Relaxed structures: HfZrS2Se2

In HfZrS2Se2, every Hf atom was replaced by Ti or V. Each began in the structure of HfZrS2Se2, and the atoms and the lattice relaxed within its symmetry.

TiZrS2Se2 (P3m1), relaxed in PBE+D3(BJ) (VASP):
{"group": "P3m1", "cell": {"a": 3.562, "c": 11.593}, "sites": [["S", "1b", "1/3", "2/3", 0.1202], ["S", "1b", "1/3", "2/3", 0.6327], ["Se", "1c", "2/3", "1/3", 0.359], ["Se", "1c", "2/3", "1/3", 0.8734], ["Ti", "1a", 0, 0, 0.0089], ["Zr", "1a", 0, 0, 0.5058]]}

VZrS2Se2 (P3m1), held on the lattice of HfZrS2Se2, spin-polarized, relaxed in PBE+D3(BJ) (VASP):
{"group": "P3m1", "cell": {"a": 3.671, "c": 11.811}, "sites": [["S", "1b", "1/3", "2/3", 0.1106], ["S", "1b", "1/3", "2/3", 0.625], ["Se", "1c", "2/3", "1/3", 0.3634], ["Se", "1c", "2/3", "1/3", 0.8844], ["V", "1a", 0, 0, 0.0121], ["Zr", "1a", 0, 0, 0.5045]]}
